Relaxed structures from a DFT study of interstitial Ta in CeO2 (Fm-3m)

They can include metastable forms and reference structures, such as a clean host or a free molecule. Learned potentials proposed many of the starting structures, and made any amorphous part.

A periodic cell (Ce39O78Ta, charge +4, atomic moments summing to 0.9 μB), relaxed in r2SCAN:
118
Lattice="-8.1565 5.4377 8.1565 -8.1565 -8.1565 5.4377 8.1565 5.4377 8.1565" pbc="T T T"
O -1.354 -1.375 1.356
Ce -2.665 -0.049 2.663
O -1.396 1.33 4.031
O -4.076 -4.078 4.078
O -1.347 -1.376 4.062
O -4.051 -1.348 4.055
O 1.333 1.361 4.066
O -4.319 1.54 4.315
Ce -2.695 -2.745 5.435
Ce -5.439 -0.315 5.441
Ce 0.031 -0.021 5.428
Ta -5.439 2.719 5.44
Ce -2.441 2.719 5.437
Ce 2.719 2.719 5.437
Ce -5.441 -5.396 5.463
O -6.558 1.54 6.567
O -4.318 3.901 6.56
O -6.776 -6.788 6.779
O -6.803 -4.066 6.802
O -4.09 -4.083 6.803
O -4.078 -1.409 6.805
O -1.366 -1.357 6.785
O -6.832 -1.342 6.828
O -4.055 1.401 6.816
O -1.283 1.357 6.797
O 1.394 1.363 6.79
O -6.82 4.042 6.81
O -1.395 4.109 6.845
O 1.333 4.077 6.808
O 4.043 4.073 6.795
Ce -8.128 -5.449 8.12
Ce -2.735 0.034 8.148
Ce 2.72 5.392 8.132
Ce -5.438 -2.746 8.209
Ce -8.21 -0.055 8.206
Ce 0.028 2.73 8.192
Ce -5.437 2.722 8.438
O -9.438 -4.075 9.515
O -6.762 -4.081 9.522
O -4.052 -4.068 9.52
O -9.523 -1.362 9.529
O -6.816 -1.369 9.527
O -4.098 -1.344 9.524
O -1.387 -1.319 9.48
O -9.53 1.343 9.532
O -6.833 1.334 9.494
O 1.353 1.347 9.509
O -1.372 1.397 9.514
O -4.037 4.114 9.486
O 1.38 4.07 9.533
O 4.098 4.061 9.508
O -4.076 1.363 9.579
O -6.798 4.091 9.58
O -1.328 4.119 9.553
Ce 2.715 2.677 10.849
Ce -8.125 -2.697 10.885
Ce -2.747 -2.681 10.868
Ce -10.851 0.027 10.878
Ce -5.435 -0.019 10.912
Ce -0.038 0.032 10.863
Ce -8.172 2.716 10.899
Ce -2.69 2.734 10.903
Ce -5.437 5.483 10.899
Ce 0.015 5.456 10.897
O -6.787 -1.364 12.222
O -4.074 -1.365 12.249
O -1.349 -1.361 12.202
O -9.514 1.36 12.235
O -6.796 1.359 12.235
O -4.071 1.359 12.235
O -1.361 1.359 12.234
O 1.349 1.359 12.234
O 1.359 4.025 12.241
O -6.786 4.083 12.248
O -4.073 4.083 12.219
O -4.113 6.803 12.236
O -1.436 6.794 12.233
O 1.335 6.831 12.224
O -12.208 -1.37 12.257
O -9.504 -1.343 12.251
O -1.348 4.079 12.268
Ce -10.822 -2.67 13.65
Ce -8.172 0.003 13.571
Ce -2.69 -0.016 13.565
Ce -5.434 2.738 13.558
Ce -0.037 2.687 13.606
Ce -2.747 5.4 13.601
Ce -0.279 8.156 13.593
O -6.796 -1.371 14.89
O -1.327 -1.4 14.916
O -9.53 1.376 14.936
O -4.076 1.354 14.891
O -6.816 4.088 14.942
O -4.099 4.063 14.946
O -4.052 6.787 14.948
O -4.036 -1.395 14.984
O -12.215 -1.342 14.959
O -9.51 -1.343 14.958
O -1.371 1.322 14.956
O -6.832 1.385 14.978
O -1.387 4.038 14.988
O -1.326 6.753 14.988
O -1.435 9.518 14.953
Ce -5.436 -0.003 16.033
Ce -10.907 0.01 16.292
Ce -2.735 2.685 16.321
Ce -8.21 2.775 16.263
Ce -5.439 5.465 16.26
Ce -2.75 8.146 16.332
Ce 0.015 10.857 16.29
O -9.482 1.404 17.638
O -6.832 4.061 17.641
O -4.054 1.321 17.653
O -4.078 4.129 17.663
O -4.09 6.802 17.666
O -6.556 1.176 17.903
Ce -5.438 3.034 19.026
O -6.798 4.13 20.383

A periodic cell (Ce39O78Ta, charge +4, atomic moments summing to 0.9 μB), relaxed in r2SCAN:
118
Lattice="-8.1565 5.4377 8.1565 -8.1565 -8.1565 5.4377 8.1565 5.4377 8.1565" pbc="T T T"
O -1.353 -1.367 1.348
Ce -2.74 -0.002 2.693
O -1.363 -1.375 4.014
O 1.363 1.351 4.021
O -4.045 -4.041 4.117
O -4.076 -1.349 4.083
O -4.094 1.371 4.06
O -1.397 1.382 4.09
Ce -0.004 -0.009 5.152
Ce -5.475 0.008 5.415
Ce 2.696 2.685 5.449
Ce -2.771 2.765 5.39
Ce -5.408 -5.425 5.468
Ce -2.701 -2.704 5.463
O -6.789 -6.8 6.804
O -6.794 -4.076 6.782
O -4.067 -4.079 6.831
O -6.834 -1.357 6.797
O -4.158 -1.369 6.795
O -1.377 -1.325 6.791
O 1.343 1.343 6.799
O -6.782 1.367 6.802
O -4.061 1.398 6.762
O -6.818 4.091 6.804
O -4.105 4.112 6.763
O -1.394 4.064 6.764
O 1.361 4.139 6.788
O 4.069 4.072 6.81
O -1.155 1.182 6.997
Ce -8.154 -5.419 8.118
Ta -0.029 0.035 8.139
Ce 0 3.045 8.149
Ce -5.471 -2.763 8.163
Ce -8.16 -0.002 8.154
Ce -3.012 -0.005 8.152
Ce -5.469 2.755 8.15
Ce -8.155 5.414 8.193
O -1.12 -1.162 9.286
O 1.134 1.158 9.291
O -9.535 -4.073 9.502
O -6.818 -4.097 9.511
O -9.484 -1.358 9.509
O -6.775 -1.372 9.509
O -1.36 1.341 9.491
O -9.541 1.355 9.527
O -6.83 1.351 9.514
O -4.15 1.362 9.518
O -6.795 4.07 9.53
O -4.068 4.075 9.485
O -1.363 4.138 9.507
O 1.384 4.066 9.54
O 4.086 4.092 9.53
O -4.109 -4.12 9.553
O -4.053 -1.406 9.55
Ce -8.159 -2.691 10.823
Ce -2.701 2.702 10.847
Ce -5.407 5.421 10.848
Ce -2.775 -2.777 10.926
Ce -10.848 0.007 10.913
Ce -5.471 -0.012 10.899
Ce -8.156 2.671 10.851
Ce 2.772 2.763 10.931
Ce -0.007 5.482 10.903
Ce 0.01 -0.007 11.148
O -9.521 -1.371 12.229
O -6.81 -1.351 12.23
O -1.393 -1.391 12.209
O -12.246 -1.326 12.235
O -6.779 1.341 12.228
O -4.072 1.346 12.229
O 1.402 1.392 12.208
O -4.045 4.037 12.198
O -1.342 4.084 12.215
O 1.375 4.093 12.237
O -4.091 6.762 12.239
O -1.367 6.811 12.241
O 1.346 6.788 12.241
O -4.092 -1.377 12.251
O -9.497 1.351 12.255
O -1.36 1.367 12.282
O -6.756 4.038 12.263
Ce -5.382 2.665 13.538
Ce -10.915 -2.684 13.581
Ce -5.413 -2.69 13.597
Ce -8.161 -0.036 13.572
Ce -2.735 -0.004 13.612
Ce -0.001 2.761 13.613
Ce -2.695 5.427 13.558
Ce -0.005 8.13 13.644
O -1.36 -1.362 14.948
O -4.065 1.34 14.936
O -6.769 1.381 14.933
O -4.116 4.044 14.91
O -1.387 4.078 14.94
O -12.236 -1.361 14.955
O -9.528 -1.354 14.954
O -6.795 -1.357 14.954
O -4.077 -1.361 14.953
O -9.515 1.313 14.965
O -1.35 1.361 14.957
O -4.021 6.793 14.954
O -1.337 6.791 14.96
O -1.381 9.502 14.967
O -7.037 4.278 15.199
Ce -10.909 -0.029 16.328
Ce -5.415 -0.024 16.311
Ce -8.152 2.422 16.325
Ce -2.689 2.693 16.301
Ce -5.17 5.428 16.321
Ce -2.694 8.174 16.324
O -6.798 1.299 17.68
O -9.551 1.384 17.708
O -4.083 1.358 17.661
O -6.771 4.082 17.705
O -4.001 4.073 17.674
O -4.113 6.823 17.721
Ce -5.455 2.746 19.024
O -6.794 4.082 20.461

A periodic cell (Ce39O78Ta, charge +4, atomic moments summing to 0.9 μB), relaxed in r2SCAN:
118
Lattice="-8.1565 5.4377 8.1565 -8.1565 -8.1565 5.4377 8.1565 5.4377 8.1565" pbc="T T T"
O -1.383 -1.335 1.381
Ce -2.715 0.003 2.717
O -4.088 -4.084 4.096
O -4.088 -1.359 4.077
O -1.371 -1.35 4.084
O 1.369 1.345 4.077
O -4.055 1.395 4.127
O -1.349 1.375 4.063
Ce -5.48 0.034 5.205
Ce -5.429 -5.492 5.4
Ce 0.038 0.012 5.409
Ce -2.665 2.782 5.383
Ce -2.735 -2.71 5.468
Ce 2.721 2.681 5.491
O -6.908 1.444 6.691
O -6.801 -6.805 6.792
O -4.072 -4.159 6.795
O -6.821 -4.071 6.772
O -1.282 -1.368 6.783
O -1.384 1.408 6.761
O 1.334 1.37 6.804
O -4.05 4.037 6.753
O -1.329 4.12 6.758
O 1.377 4.096 6.805
O 4.089 4.078 6.815
O -6.798 4.167 6.786
O -4.082 -1.362 6.911
O -6.563 -1.097 7.023
O -4.376 1.135 7.036
Ce -8.384 0.04 8.114
Ce -5.475 2.966 8.112
Ce -8.183 -5.475 8.152
Ce -5.434 -3.092 8.16
Ce -2.392 0 8.164
Ce 0.037 2.765 8.152
Ce 2.715 5.415 8.208
Ta -5.313 -0.136 8.285
O -6.549 1.145 9.224
O -4.194 -1.273 9.41
O -9.505 -4.069 9.506
O -6.808 -4.144 9.529
O -4.051 -4.101 9.545
O -1.336 -1.394 9.55
O -9.524 -1.346 9.504
O -6.688 -1.347 9.501
O -4.067 1.237 9.521
O -9.464 1.399 9.548
O -1.275 1.378 9.524
O 1.402 1.362 9.519
O -6.836 4.042 9.526
O -4.09 4.077 9.492
O -1.377 4.077 9.48
O 1.354 4.075 9.538
O 4.064 4.078 9.533
Ce -2.737 2.701 10.85
Ce -0.028 5.426 10.843
Ce -8.134 -2.688 10.866
Ce -2.681 -2.749 10.914
Ce -10.883 0.01 10.898
Ce 0.046 -0.006 10.9
Ce 2.724 2.683 10.87
Ce -8.216 2.776 10.925
Ce -5.435 5.454 10.883
Ce -5.43 0.008 11.21
O 1.355 6.794 12.142
O -12.226 -1.378 12.222
O -9.507 -1.332 12.222
O -6.84 1.4 12.208
O -1.358 1.352 12.233
O 1.351 1.352 12.234
O -1.397 4.038 12.189
O -6.817 4.094 12.236
O -4.099 4.079 12.209
O -4.079 6.791 12.234
O -1.357 6.763 12.222
O -6.813 -1.359 12.29
O -4.045 -1.38 12.266
O -1.348 -1.365 12.251
O -9.55 1.399 12.267
O -4.067 1.383 12.307
O 1.312 4.054 12.273
Ce -0.056 2.68 13.534
Ce -10.854 -2.709 13.575
Ce -0.027 -2.696 13.593
Ce -8.196 0.012 13.622
Ce -2.691 0.001 13.631
Ce -5.436 2.771 13.624
Ce -2.748 5.431 13.553
Ce -0.006 8.156 13.583
O -12.227 -1.391 14.946
O -9.52 -1.365 14.944
O -6.808 -1.355 14.937
O -1.361 1.349 14.943
O -6.798 1.367 14.936
O -4.048 4.085 14.942
O -1.314 4.062 14.897
O -1.465 6.804 14.949
O -4.078 -1.358 14.981
O -1.363 -1.357 14.96
O -9.526 1.357 14.978
O -4.079 1.37 14.966
O -6.76 4.09 14.954
O -4.121 6.798 14.96
O -1.367 9.528 14.964
Ce -10.838 -0.05 16.321
Ce -5.437 0.024 16.278
Ce -8.115 2.683 16.315
Ce -2.728 2.712 16.302
Ce -5.428 5.445 16.322
Ce -2.749 8.185 16.325
O -9.505 1.339 17.69
O -6.773 1.357 17.655
O -4.051 1.381 17.654
O -6.789 4.075 17.666
O -4.072 4.089 17.663
O -4.044 6.802 17.688
Ce -5.426 2.745 18.981
O -6.783 4.099 20.381

A periodic cell (Ce20O40Ta, charge +5), relaxed in HSE06:
61
Lattice="-2.7188 5.4377 8.1565 8.1565 5.4377 2.7188 -8.1565 5.4377 -2.7188" pbc="T T T"
O -6.735 6.718 -1.318
Ce -2.714 2.674 -0.002
Ce -5.368 5.385 -0.046
Ce -0.057 5.398 0.035
Ce -2.728 8.178 0.009
O 1.336 4.014 1.317
O -4.057 4.057 1.3
O 1.299 6.724 1.312
O -1.309 9.521 1.336
O -1.359 4.091 1.393
O 4.023 4.076 1.391
O -4.135 6.756 1.358
O -1.421 6.798 1.351
O 1.389 9.449 1.375
O -3.998 9.494 1.393
O 4.048 6.79 1.481
O -7.046 7.094 1.659
Ce 0.007 2.651 2.38
Ce -2.739 5.462 2.668
Ta -8.197 8.245 2.674
Ce -0.052 8.172 2.659
Ce -2.656 10.929 2.739
Ce 2.694 5.37 2.795
Ce -5.131 8.174 2.75
O -7.06 9.22 3.86
O -1.364 6.737 4.045
O -4.002 6.843 4.048
O 6.827 6.784 3.967
O -9.574 9.588 4.007
O 1.397 9.633 4.048
O -1.375 12.223 3.998
O 1.381 4.15 4.105
O 4.102 6.773 4.141
O 1.361 6.929 4.061
O -1.356 9.434 4.088
O -4.119 9.568 4.143
O -4.142 12.275 4.104
O -1.139 3.856 4.246
Ce 0 5.802 5.431
Ce 2.771 8.165 5.375
Ce 0.015 10.588 5.447
Ce -3.057 13.625 5.412
Ce -2.763 8.174 5.492
Ce -5.407 10.895 5.493
O -1.094 12.531 6.511
O -4.091 6.781 6.74
O -6.786 9.521 6.745
O 4.11 9.57 6.734
O 1.373 6.698 6.829
O -1.351 6.928 6.808
O 1.356 9.387 6.779
O -1.388 9.636 6.817
O -6.734 12.228 6.808
O -4.027 12.199 6.8
O -4.089 9.502 6.851
O 1.404 12.138 6.911
Ce 2.661 10.92 8.147
Ce -2.694 16.247 8.071
Ce 0.059 8.157 8.211
Ce 0.005 13.512 8.457
O 3.984 9.496 9.498

A periodic cell (Ce20O40Ta, charge +4, net moment 1 μB), relaxed in HSE06:
61
Lattice="-2.7188 5.4377 8.1565 8.1565 5.4377 2.7188 -8.1565 5.4377 -2.7188" pbc="T T T"
O -6.736 6.746 -1.343
Ce -2.722 2.684 -0.019
Ce -5.396 5.409 -0.042
Ce -0.048 5.409 0.002
Ce -2.722 8.19 -0.02
O 1.343 4.049 1.29
O -4.069 4.072 1.289
O 1.291 6.747 1.305
O -4.117 6.77 1.332
O -1.413 6.802 1.328
O -1.313 9.523 1.315
O -1.37 4.103 1.376
O 4.025 4.085 1.366
O 4.05 6.789 1.428
O -3.994 9.523 1.365
O 1.37 9.487 1.39
O -7.027 6.978 1.587
Ce 0.013 2.686 2.438
Ce -0.051 8.154 2.641
Ce -2.745 5.466 2.655
Ta -8.16 8.156 2.699
Ce -5.186 8.188 2.717
Ce -2.666 10.937 2.715
Ce 2.701 5.373 2.757
O -7.052 9.335 3.836
O 1.403 4.053 4.048
O -4.032 6.824 4.046
O -1.376 6.752 4.03
O 6.82 6.789 3.971
O 1.362 6.869 4.047
O 1.386 9.56 4.046
O -1.372 12.26 4.012
O 4.101 6.789 4.108
O -1.374 9.443 4.054
O -9.567 9.49 4.069
O -4.117 9.566 4.124
O -4.131 12.261 4.071
O -1.112 3.897 4.281
Ce -0.003 5.764 5.418
Ce 2.776 8.157 5.371
Ce -0.003 10.548 5.419
Ce -2.978 13.625 5.402
Ce -2.782 8.158 5.465
Ce -5.417 10.904 5.463
O -1.136 12.415 6.531
O -4.107 6.789 6.729
O -6.793 9.541 6.742
O 4.111 9.566 6.713
O 1.369 6.751 6.807
O -1.368 6.869 6.789
O 1.368 9.443 6.783
O -4.094 9.508 6.829
O -1.393 9.56 6.791
O -6.75 12.24 6.79
O -4.045 12.206 6.786
O 1.366 12.259 6.826
Ce 2.66 10.937 8.122
Ce -2.707 16.248 8.079
Ce 0.045 8.154 8.196
Ce -0.02 13.561 8.398
O 3.987 9.523 9.471

A periodic cell (Ce20O40Ta, charge +3, net moment 2 μB), relaxed in HSE06:
61
Lattice="-2.7188 5.4377 8.1565 8.1565 5.4377 2.7188 -8.1565 5.4377 -2.7188" pbc="T T T"
O -6.773 6.775 -1.385
O -4.094 4.1 -1.349
Ce -2.723 2.716 -0.021
Ce -5.435 5.463 0.01
Ce -2.726 8.158 -0.015
O -4.063 4.078 1.34
O -1.352 4.1 1.312
O 1.379 4.092 1.33
O -1.361 6.795 1.32
O 1.329 6.777 1.347
O -1.355 9.518 1.32
O 4.07 4.081 1.358
O -4.053 6.772 1.352
O 4.062 6.777 1.375
O -6.889 6.898 1.447
O -4.047 9.537 1.352
O 1.334 9.529 1.351
Ce 0.016 2.716 2.481
Ce -2.695 5.417 2.695
Ce 2.719 5.406 2.734
Ta -8.162 8.156 2.699
Ce -5.217 8.158 2.715
Ce -0.045 8.155 2.663
Ce -2.69 10.899 2.698
O -1.378 6.801 4.036
O 1.38 6.81 4.043
O 6.806 6.776 4.025
O -9.443 9.428 3.965
O -6.906 9.413 3.968
O -1.378 9.501 4.037
O 1.381 9.51 4.044
O -4.09 12.22 4.036
O -1.257 3.976 4.146
O -4.072 6.781 4.083
O 4.094 6.794 4.065
O -4.076 9.536 4.088
O -1.269 12.321 4.134
O 1.279 3.99 4.155
Ce -0.004 5.661 5.418
Ce 2.754 8.156 5.379
Ce -0.004 10.65 5.418
Ce -5.47 10.85 5.423
Ce -2.938 13.595 5.401
Ce -2.762 8.156 5.456
O -1.274 12.335 6.671
O 1.262 12.322 6.7
O -4.1 6.793 6.773
O -1.385 6.811 6.792
O 1.372 6.802 6.802
O -4.1 9.517 6.779
O -1.387 9.509 6.793
O 1.371 9.501 6.8
O 4.069 9.535 6.751
O -6.799 12.233 6.795
O -4.111 12.213 6.767
Ce -2.726 10.897 8.108
Ce 2.683 10.905 8.139
Ce 0.036 8.155 8.177
Ce -0.019 13.592 8.354
O 4.04 9.533 9.484
Ce 5.434 10.846 10.822

A periodic cell (Ce20O40Ta, charge +5), relaxed in DD-RSH-CAM:
61
Lattice="-2.7188 5.4377 8.1565 8.1565 5.4377 2.7188 -8.1565 5.4377 -2.7188" pbc="T T T"
O -6.746 6.699 -1.32
Ce -5.365 5.372 -0.059
Ce -2.716 2.668 -0.003
Ce -0.064 5.379 0.049
Ce -2.726 8.184 0.008
O -4.052 4.027 1.301
O 1.342 3.989 1.322
O 1.31 6.701 1.314
O -1.422 6.826 1.347
O -1.314 9.555 1.346
O -1.351 4.111 1.397
O 4.03 4.112 1.381
O -4.137 6.73 1.37
O 1.385 9.425 1.371
O -4.006 9.459 1.382
O 4.055 6.818 1.475
O -7.045 7.124 1.656
Ce 0.005 2.646 2.379
Ce -2.749 5.476 2.666
Ta -8.191 8.247 2.677
Ce -0.061 8.176 2.656
Ce -2.649 10.931 2.737
Ce 2.693 5.367 2.806
Ce -5.13 8.175 2.752
O -7.056 9.196 3.868
O -1.368 6.712 4.037
O 6.819 6.814 3.967
O -9.567 9.638 3.986
O 1.404 9.662 4.044
O -1.361 12.179 3.996
O 1.375 4.195 4.128
O 4.094 6.737 4.136
O -4.005 6.866 4.051
O 1.356 6.958 4.065
O -1.351 9.405 4.095
O -4.117 9.587 4.129
O -4.141 12.299 4.099
O -1.139 3.824 4.242
Ce -0.002 5.81 5.432
Ce 2.775 8.163 5.367
Ce 0.015 10.585 5.447
Ce -3.053 13.626 5.41
Ce -2.766 8.173 5.499
Ce -5.395 10.911 5.497
O -1.098 12.565 6.51
O -4.086 6.743 6.741
O -6.797 9.545 6.742
O 4.109 9.588 6.748
O 1.375 6.675 6.839
O -1.348 6.961 6.805
O 1.351 9.362 6.771
O -4.096 9.468 6.85
O -1.397 9.668 6.82
O -4.02 12.171 6.787
O -6.735 12.26 6.813
O 1.383 12.1 6.907
Ce 2.656 10.92 8.149
Ce -2.693 16.243 8.064
Ce 0.069 8.162 8.214
Ce 0.006 13.507 8.46
O 3.996 9.46 9.509

A periodic cell (Ce20O40Ta, charge +4, net moment 1 μB), relaxed in DD-RSH-CAM:
61
Lattice="-2.7188 5.4377 8.1565 8.1565 5.4377 2.7188 -8.1565 5.4377 -2.7188" pbc="T T T"
O -6.747 6.748 -1.342
Ce -2.722 2.684 -0.019
Ce -5.4 5.399 -0.043
Ce -0.045 5.399 0.004
Ce -2.722 8.19 -0.02
O 1.35 4.045 1.298
O -4.062 4.057 1.297
O 1.303 6.748 1.304
O -4.115 6.76 1.349
O -1.406 6.817 1.32
O -1.319 9.537 1.321
O -1.354 4.115 1.373
O 4.031 4.098 1.361
O 4.056 6.805 1.418
O -4.003 9.506 1.36
O 1.363 9.483 1.382
O -7.023 6.946 1.583
Ce 0.016 2.69 2.457
Ce -0.051 8.155 2.637
Ce -2.746 5.474 2.658
Ta -8.16 8.156 2.699
Ce -5.199 8.184 2.719
Ce -2.665 10.944 2.711
Ce 2.705 5.368 2.756
O -7.044 9.366 3.836
O -1.378 6.762 4.022
O 6.814 6.806 3.98
O 1.393 9.549 4.043
O -1.371 12.286 4.015
O 1.4 4.027 4.051
O -4.039 6.828 4.052
O 4.095 6.775 4.102
O 1.361 6.859 4.051
O -9.564 9.463 4.067
O -1.37 9.453 4.054
O -4.118 9.563 4.112
O -4.123 12.266 4.065
O -1.119 3.928 4.281
Ce -0.003 5.767 5.418
Ce 2.778 8.156 5.37
Ce -0.003 10.544 5.418
Ce -2.965 13.621 5.398
Ce -2.783 8.156 5.467
Ce -5.417 10.913 5.46
O -1.14 12.383 6.535
O -4.102 6.775 6.734
O -6.808 9.552 6.745
O 4.111 9.564 6.724
O 1.372 6.763 6.814
O -1.367 6.859 6.785
O -4.101 9.494 6.82
O -1.4 9.549 6.794
O 1.364 9.453 6.783
O -4.049 12.196 6.77
O -6.758 12.254 6.797
O 1.364 12.285 6.823
Ce 2.66 10.942 8.126
Ce -2.711 16.244 8.081
Ce 0.046 8.155 8.199
Ce -0.024 13.565 8.38
O 3.997 9.505 9.477

A periodic cell (Ce20O40Ta, charge +3, net moment 2 μB), relaxed in DD-RSH-CAM:
61
Lattice="-2.7188 5.4377 8.1565 8.1565 5.4377 2.7188 -8.1565 5.4377 -2.7188" pbc="T T T"
O -4.093 4.099 -1.353
O -6.778 6.78 -1.383
O -4.083 6.798 -1.362
Ce -2.722 2.716 -0.019
Ce -5.436 5.457 0.005
Ce -2.722 8.157 -0.02
O -4.064 4.076 1.341
O -1.35 4.099 1.314
O 1.377 4.087 1.333
O -1.362 6.798 1.323
O 1.333 6.78 1.345
O -1.357 9.518 1.323
O 1.336 9.526 1.347
O 4.07 4.081 1.358
O -4.055 6.775 1.353
O 4.064 6.78 1.37
O -6.882 6.89 1.436
O -4.051 9.532 1.352
Ce 0.014 2.717 2.485
Ce -2.698 5.416 2.694
Ce 2.718 5.412 2.728
Ta -8.16 8.156 2.7
Ce -5.227 8.157 2.717
Ce -0.042 8.155 2.661
Ce -2.693 10.9 2.697
O -1.374 6.798 4.036
O 1.378 6.806 4.048
O 6.806 6.78 4.029
O -9.446 9.432 3.971
O -6.896 9.421 3.977
O -1.373 9.505 4.037
O 1.379 9.513 4.048
O -4.088 12.224 4.038
O -1.266 3.983 4.141
O 1.282 3.994 4.148
O -4.074 6.786 4.079
O 4.092 6.793 4.064
O -4.077 9.531 4.082
O -1.274 12.317 4.133
Ce -0.003 5.658 5.418
Ce 2.755 8.156 5.379
Ce -0.003 10.654 5.419
Ce -5.465 10.854 5.424
Ce -2.937 13.595 5.401
Ce -2.76 8.156 5.458
O -1.28 12.329 6.681
O 1.268 12.317 6.705
O -4.099 6.793 6.773
O -1.384 6.806 6.788
O 1.368 6.798 6.801
O -4.099 9.514 6.776
O -1.386 9.513 6.789
O 1.367 9.505 6.799
O 4.071 9.532 6.755
O -4.108 12.212 6.766
Ce -2.727 10.895 8.113
Ce 2.687 10.899 8.139
Ce 0.037 8.156 8.175
Ce -0.021 13.592 8.352
O 4.045 9.532 9.485
Ce 5.433 10.849 10.828

A periodic cell (Ce20O40Ta, charge +1), relaxed in HSE06:
61
Lattice="-2.7188 5.4377 8.1565 8.1565 5.4377 2.7188 -8.1565 5.4377 -2.7188" pbc="T T T"
O -6.769 6.777 -1.377
O -4.077 4.102 -1.33
O -4.085 6.801 -1.347
Ce -2.721 2.718 -0.004
Ce -5.441 5.461 0.025
Ce -2.718 8.156 -0.003
O -1.36 4.101 1.324
O 1.389 4.096 1.342
O -1.353 6.8 1.341
O -1.353 9.511 1.341
O -4.062 4.073 1.364
O 4.072 4.073 1.372
O -4.046 6.772 1.355
O 1.33 6.776 1.372
O 4.08 6.772 1.389
O -6.859 6.869 1.433
O -4.046 9.539 1.355
O 1.331 9.536 1.371
Ce 0.014 2.718 2.548
Ce -2.691 5.412 2.72
Ce 2.716 5.413 2.744
Ta -8.157 8.156 2.714
Ce -5.266 8.156 2.73
Ce -0.026 8.156 2.683
Ce -2.691 10.899 2.719
O -1.373 6.81 4.045
O 6.796 6.773 4.043
O -9.452 9.441 3.999
O -6.874 9.441 4.012
O -1.373 9.502 4.044
O -4.093 12.215 4.046
O -1.283 4.004 4.138
O -4.063 6.776 4.104
O 1.39 6.809 4.061
O 4.094 6.801 4.083
O -4.064 9.535 4.105
O 1.39 9.502 4.062
O -1.283 12.307 4.138
O 1.298 4.004 4.152
Ce 0 5.605 5.434
Ce 2.75 8.156 5.407
Ce 0 10.706 5.434
Ce -5.466 10.848 5.432
Ce -2.889 13.594 5.421
Ce -2.751 8.156 5.46
O -1.295 12.308 6.717
O 1.282 12.308 6.731
O -4.093 6.801 6.788
O -1.39 6.81 6.808
O 1.374 6.809 6.825
O -4.093 9.511 6.788
O -1.391 9.502 6.809
O 1.374 9.502 6.825
O 4.063 9.535 6.766
O -4.111 12.21 6.795
Ce -2.716 10.901 8.125
Ce -2.715 16.285 8.125
Ce 0.027 8.156 8.185
Ce 2.691 10.901 8.15
Ce -0.013 13.593 8.327
O 4.046 9.539 9.513

A periodic cell (Ce20O40Ta, charge +1), relaxed in DD-RSH-CAM:
61
Lattice="-2.7188 5.4377 8.1565 8.1565 5.4377 2.7188 -8.1565 5.4377 -2.7188" pbc="T T T"
O -6.773 6.778 -1.376
O -4.081 4.101 -1.328
O -4.085 6.8 -1.347
Ce -2.718 2.718 -0.002
Ce -5.443 5.463 0.026
Ce -2.719 8.156 -0.003
O -1.357 4.101 1.323
O 1.385 4.095 1.342
O -1.353 6.8 1.34
O -1.353 9.511 1.341
O -4.063 4.074 1.363
O 4.073 4.074 1.373
O -4.045 6.773 1.36
O 1.334 6.779 1.371
O 4.076 6.773 1.39
O -6.853 6.859 1.424
O -4.044 9.538 1.359
O 1.335 9.533 1.37
Ce 0.013 2.719 2.561
Ce -2.69 5.411 2.721
Ce 2.714 5.411 2.745
Ta -8.156 8.156 2.716
Ce -5.284 8.156 2.729
Ce -0.028 8.155 2.685
Ce -2.689 10.9 2.721
O -1.371 6.808 4.047
O 6.8 6.773 4.042
O -9.461 9.452 4.008
O -6.864 9.452 4.019
O -1.371 9.503 4.047
O -1.292 4.014 4.131
O 1.304 4.013 4.143
O -4.064 6.779 4.1
O 1.388 6.808 4.063
O 4.094 6.8 4.082
O -4.064 9.533 4.1
O 1.387 9.502 4.064
O -4.092 12.216 4.05
O -1.292 12.298 4.132
Ce 0 5.593 5.435
Ce 2.75 8.156 5.407
Ce 0 10.719 5.435
Ce -5.467 10.849 5.43
Ce -2.873 13.593 5.422
Ce -2.749 8.156 5.463
O -1.304 12.298 6.727
O 1.292 12.297 6.739
O -4.094 6.8 6.788
O -1.386 6.809 6.805
O 1.371 6.809 6.823
O -4.094 9.511 6.787
O -1.388 9.504 6.806
O 1.371 9.503 6.822
O 4.064 9.533 6.77
O -4.112 12.21 6.791
Ce -2.714 10.899 8.124
Ce 2.69 10.9 8.149
Ce -2.714 16.287 8.125
Ce 0.028 8.156 8.185
Ce -0.013 13.593 8.307
O 4.045 9.538 9.51

A periodic cell (Ce20O40Ta, charge +4, atomic moments summing to 0.9 μB), relaxed in r2SCAN:
61
Lattice="-2.7188 5.4377 8.1565 8.1565 5.4377 2.7188 -8.1565 5.4377 -2.7188" pbc="T T T"
O -6.74 6.754 -1.351
Ce -2.722 2.695 -0.019
Ce -5.407 5.43 -0.027
Ce -0.037 5.43 -0.012
Ce -2.722 8.178 -0.02
O -4.072 4.078 1.3
O 1.352 4.068 1.293
O -4.108 6.775 1.327
O -1.402 6.795 1.33
O 1.295 6.754 1.313
O -1.323 9.515 1.318
O -1.376 4.099 1.367
O 4.035 4.077 1.363
O 4.056 6.777 1.422
O -3.999 9.534 1.36
O 1.361 9.506 1.387
O -7.016 6.981 1.578
Ce 0.007 2.693 2.428
Ce -2.73 5.443 2.666
Ce 2.703 5.389 2.75
Ta -8.16 8.156 2.699
Ce -5.171 8.182 2.711
Ce -0.045 8.153 2.653
Ce -2.672 10.923 2.712
O -7.038 9.331 3.843
O -1.379 6.756 4.033
O 6.815 6.777 3.976
O 1.363 6.862 4.042
O 1.383 9.555 4.042
O -1.359 12.268 4.034
O 1.381 4.045 4.062
O -4.034 6.806 4.055
O 4.098 6.796 4.099
O -1.38 9.45 4.051
O -9.544 9.482 4.057
O -4.109 9.557 4.12
O -4.128 12.243 4.063
O -1.125 3.894 4.275
Ce -0.003 5.748 5.418
Ce 2.762 8.158 5.376
Ce -0.002 10.563 5.419
Ce -2.995 13.619 5.408
Ce -2.768 8.158 5.461
Ce -5.433 10.882 5.452
O -1.147 12.418 6.54
O -4.104 6.796 6.738
O 4.102 9.557 6.717
O 1.374 6.757 6.804
O -1.37 6.861 6.795
O 1.373 9.45 6.785
O -6.787 9.537 6.751
O -4.091 9.515 6.817
O -1.388 9.555 6.795
O -6.761 12.233 6.787
O -4.055 12.211 6.791
O 1.354 12.266 6.803
Ce 2.665 10.922 8.125
Ce 0.04 8.153 8.183
Ce -0.014 13.568 8.409
O 3.992 9.535 9.476
Ce 5.447 10.826 10.806
